Relaxed structures: NbSi2C3

Biaxial strain was applied to NbSi2C3 in the (11-20) plane. Positive strain is tensile. Indices refer to the conventional cell of the ordered crystal (P3m1). The atoms and the rest of the lattice relaxed, so that the only stress is the imposed one.

NbSi2C3 (P3m1), relaxed in PBE (CP2K):
{"group": "P3m1", "cell": {"a": 3.171, "c": 16.197}, "sites": [["C", "1a", 0, 0, 0.1917], ["C", "1a", 0, 0, 0.532], ["C", "1b", "1/3", "2/3", 0.38], ["C", "1b", "1/3", "2/3", 0.8814], ["C", "1c", "2/3", "1/3", 0.037], ["C", "1c", "2/3", "1/3", 0.7269], ["Nb", "1a", 0, 0, 0.3256], ["Nb", "1a", 0, 0, 0.6694], ["Si", "1b", "1/3", "2/3", 0.5019], ["Si", "1b", "1/3", "2/3", 0.9999], ["Si", "1c", "2/3", "1/3", 0.156], ["Si", "1c", "2/3", "1/3", 0.8444]]}

NbSi2C3 (P3m1), -1.2% biaxial strain in the (11-20) plane, relaxed in r2SCAN (VASP):
{"group": "Cm", "cell": {"a": 5.418, "b": 3.186, "c": 15.915, "beta": 90.0}, "sites": [["C", "2a", 0.0016, 0, 0.1919], ["C", "2a", 0.1653, 0.5, 0.0372], ["C", "2a", 0.1661, 0.5, 0.7264], ["C", "2a", 0.3291, 0, 0.8811], ["C", "2a", 0.3381, 0, 0.3798], ["C", "2a", 0.5, 0.5, 0.5305], ["Nb", "2a", 0.0018, 0, 0.6692], ["Nb", "2a", 0.0018, 0, 0.3266], ["Si", "2a", 0.1638, 0.5, 0.8443], ["Si", "2a", 0.1668, 0.5, 0.1566], ["Si", "2a", 0.3306, 0, 0.0002], ["Si", "2a", 0.3351, 0, 0.5023]]}

NbSi2C3 (P3m1), -1.2% biaxial strain in the (11-20) plane, relaxed in LDA (VASP):
{"group": "Cm", "cell": {"a": 5.375, "b": 3.163, "c": 15.829, "beta": 90.0}, "sites": [["C", "2a", 0.0032, 0, 0.1922], ["C", "2a", 0.1663, 0.5, 0.0373], ["C", "2a", 0.1668, 0.5, 0.726], ["C", "2a", 0.3295, 0, 0.881], ["C", "2a", 0.3362, 0, 0.38], ["C", "2a", 0.498, 0.5, 0.5312], ["Nb", "2a", 0.0005, 0, 0.3261], ["Nb", "2a", 0.0024, 0, 0.6686], ["Si", "2a", 0.1644, 0.5, 0.8443], ["Si", "2a", 0.1679, 0.5, 0.1569], ["Si", "2a", 0.3313, 0, 0.0004], ["Si", "2a", 0.3335, 0, 0.5022]]}

NbSi2C3 (P3m1), -1.2% biaxial strain in the (11-20) plane, relaxed in PBE (CP2K):
{"group": "Cm", "cell": {"a": 5.427, "b": 3.191, "c": 16.003, "beta": 90.0}, "sites": [["C", "2a", 0.0023, 0, 0.1917], ["C", "2a", 0.1659, 0.5, 0.0371], ["C", "2a", 0.1665, 0.5, 0.7266], ["C", "2a", 0.3296, 0, 0.8812], ["C", "2a", 0.3365, 0, 0.3801], ["C", "2a", 0.4992, 0.5, 0.5314], ["Nb", "2a", 0.0007, 0, 0.3259], ["Nb", "2a", 0.0021, 0, 0.6691], ["Si", "2a", 0.1643, 0.5, 0.8444], ["Si", "2a", 0.1674, 0.5, 0.1564], ["Si", "2a", 0.3312, 0, 0.0002], ["Si", "2a", 0.3343, 0, 0.502]]}

NbSi2C3 (P3m1), -2.4% biaxial strain in the (11-20) plane, relaxed in r2SCAN (VASP):
{"group": "Cm", "cell": {"a": 5.353, "b": 3.21, "c": 15.722, "beta": 90.0}, "sites": [["C", "2a", 0.0045, 0, 0.192], ["C", "2a", 0.1643, 0.5, 0.0374], ["C", "2a", 0.166, 0.5, 0.726], ["C", "2a", 0.3245, 0, 0.881], ["C", "2a", 0.3428, 0, 0.3798], ["C", "2a", 0.4984, 0.5, 0.5296], ["Nb", "2a", 0.0032, 0, 0.3271], ["Nb", "2a", 0.0041, 0, 0.6688], ["Si", "2a", 0.1607, 0.5, 0.8444], ["Si", "2a", 0.1678, 0.5, 0.1571], ["Si", "2a", 0.3279, 0, 0.0005], ["Si", "2a", 0.3358, 0, 0.5025]]}

NbSi2C3 (P3m1), -2.4% biaxial strain in the (11-20) plane, relaxed in LDA (VASP):
{"group": "Cm", "cell": {"a": 5.309, "b": 3.189, "c": 15.636, "beta": 90.0}, "sites": [["C", "2a", 0.0087, 0, 0.1922], ["C", "2a", 0.1665, 0.5, 0.0373], ["C", "2a", 0.1676, 0.5, 0.7256], ["C", "2a", 0.3253, 0, 0.8808], ["C", "2a", 0.3386, 0, 0.38], ["C", "2a", 0.4933, 0.5, 0.5303], ["Nb", "2a", 0.0003, 0, 0.3266], ["Nb", "2a", 0.0057, 0, 0.6683], ["Si", "2a", 0.1621, 0.5, 0.8444], ["Si", "2a", 0.1709, 0.5, 0.1574], ["Si", "2a", 0.3295, 0, 0.0007], ["Si", "2a", 0.3316, 0, 0.5024]]}

NbSi2C3 (P3m1), -2.4% biaxial strain in the (11-20) plane, relaxed in PBE (CP2K):
{"group": "Cm", "cell": {"a": 5.361, "b": 3.215, "c": 15.809, "beta": 90.0}, "sites": [["C", "2a", 0.0061, 0, 0.1917], ["C", "2a", 0.1653, 0.5, 0.0372], ["C", "2a", 0.1667, 0.5, 0.7262], ["C", "2a", 0.3252, 0, 0.881], ["C", "2a", 0.34, 0, 0.3801], ["C", "2a", 0.4968, 0.5, 0.5306], ["Nb", "2a", 0.0013, 0, 0.3263], ["Nb", "2a", 0.0049, 0, 0.6689], ["Si", "2a", 0.1615, 0.5, 0.8445], ["Si", "2a", 0.1691, 0.5, 0.1569], ["Si", "2a", 0.3288, 0, 0.0005], ["Si", "2a", 0.3343, 0, 0.5022]]}

NbSi2C3 (P3m1), -3.6% biaxial strain in the (11-20) plane, relaxed in r2SCAN (VASP):
{"group": "Cm", "cell": {"a": 5.287, "b": 3.239, "c": 15.528, "beta": 90.0}, "sites": [["C", "2a", 0.0109, 0, 0.1922], ["C", "2a", 0.1643, 0.5, 0.0375], ["C", "2a", 0.1664, 0.5, 0.7254], ["C", "2a", 0.3197, 0, 0.8807], ["C", "2a", 0.3455, 0, 0.3797], ["C", "2a", 0.4938, 0.5, 0.5286], ["Nb", "2a", 0.0028, 0, 0.3278], ["Nb", "2a", 0.0072, 0, 0.6683], ["Si", "2a", 0.158, 0.5, 0.8444], ["Si", "2a", 0.1714, 0.5, 0.1578], ["Si", "2a", 0.3258, 0, 0.0009], ["Si", "2a", 0.3342, 0, 0.5027]]}

NbSi2C3 (P3m1), -3.6% biaxial strain in the (11-20) plane, relaxed in LDA (VASP):
{"group": "Cm", "cell": {"a": 5.244, "b": 3.221, "c": 15.444, "beta": 90.0}, "sites": [["C", "2a", 0.0148, 0, 0.1924], ["C", "2a", 0.1658, 0.5, 0.0374], ["C", "2a", 0.1677, 0.5, 0.725], ["C", "2a", 0.3193, 0, 0.8806], ["C", "2a", 0.3441, 0, 0.3799], ["C", "2a", 0.4888, 0.5, 0.5293], ["Nb", "2a", 0.0018, 0, 0.3273], ["Nb", "2a", 0.0088, 0, 0.6679], ["Si", "2a", 0.1584, 0.5, 0.8445], ["Si", "2a", 0.1739, 0.5, 0.1581], ["Si", "2a", 0.3262, 0, 0.0012], ["Si", "2a", 0.3305, 0, 0.5027]]}

NbSi2C3 (P3m1), -3.6% biaxial strain in the (11-20) plane, relaxed in PBE (CP2K):
{"group": "Cm", "cell": {"a": 5.295, "b": 3.244, "c": 15.614, "beta": 90.0}, "sites": [["C", "2a", 0.0118, 0, 0.1918], ["C", "2a", 0.165, 0.5, 0.0373], ["C", "2a", 0.1671, 0.5, 0.7257], ["C", "2a", 0.3202, 0, 0.8808], ["C", "2a", 0.344, 0, 0.38], ["C", "2a", 0.4923, 0.5, 0.5298], ["Nb", "2a", 0.0019, 0, 0.3269], ["Nb", "2a", 0.008, 0, 0.6685], ["Si", "2a", 0.1586, 0.5, 0.8446], ["Si", "2a", 0.172, 0.5, 0.1574], ["Si", "2a", 0.3263, 0, 0.0009], ["Si", "2a", 0.3328, 0, 0.5024]]}

NbSi2C3 (P3m1), -3.6% biaxial strain in the (11-20) plane, other dimensions held, relaxed in r2SCAN (VASP):
{"group": "Cm", "cell": {"a": 5.287, "b": 3.166, "c": 15.528, "beta": 90.0}, "sites": [["C", "2a", 0.0071, 0, 0.1916], ["C", "2a", 0.1657, 0.5, 0.0372], ["C", "2a", 0.1669, 0.5, 0.7263], ["C", "2a", 0.3251, 0, 0.881], ["C", "2a", 0.3399, 0, 0.3805], ["C", "2a", 0.4955, 0.5, 0.5292], ["Nb", "2a", 0.0013, 0, 0.3268], ["Nb", "2a", 0.0048, 0, 0.6682], ["Si", "2a", 0.1617, 0.5, 0.8448], ["Si", "2a", 0.1697, 0.5, 0.1571], ["Si", "2a", 0.3289, 0, 0.0007], ["Si", "2a", 0.3333, 0, 0.5028]]}

NbSi2C3 (P3m1), -3.6% biaxial strain in the (11-20) plane, other dimensions held, relaxed in LDA (VASP):
{"group": "Cm", "cell": {"a": 5.244, "b": 3.141, "c": 15.444, "beta": 90.0}, "sites": [["C", "2a", 0.012, 0, 0.1917], ["C", "2a", 0.1687, 0.5, 0.0372], ["C", "2a", 0.1696, 0.5, 0.7261], ["C", "2a", 0.3271, 0, 0.8809], ["C", "2a", 0.3346, 0, 0.3808], ["C", "2a", 0.4877, 0.5, 0.53], ["Nb", "2a", 0.0071, 0, 0.6677], ["Nb", "2a", 0.4973, 0.5, 0.326], ["Si", "2a", 0.164, 0.5, 0.8449], ["Si", "2a", 0.1738, 0.5, 0.1573], ["Si", "2a", 0.3265, 0, 0.5027], ["Si", "2a", 0.3315, 0, 0.0008]]}

NbSi2C3 (P3m1), -3.6% biaxial strain in the (11-20) plane, other dimensions held, relaxed in PBE (CP2K):
{"group": "Cm", "cell": {"a": 5.295, "b": 3.171, "c": 15.614, "beta": 90.0}, "sites": [["C", "2a", 0.0084, 0, 0.1913], ["C", "2a", 0.1667, 0.5, 0.037], ["C", "2a", 0.1679, 0.5, 0.7267], ["C", "2a", 0.326, 0, 0.8811], ["C", "2a", 0.3376, 0, 0.3808], ["C", "2a", 0.4934, 0.5, 0.5302], ["Nb", "2a", 0.0057, 0, 0.6683], ["Nb", "2a", 0.4996, 0.5, 0.3259], ["Si", "2a", 0.1626, 0.5, 0.8449], ["Si", "2a", 0.1708, 0.5, 0.1568], ["Si", "2a", 0.3299, 0, 0.0006], ["Si", "2a", 0.3314, 0, 0.5025]]}
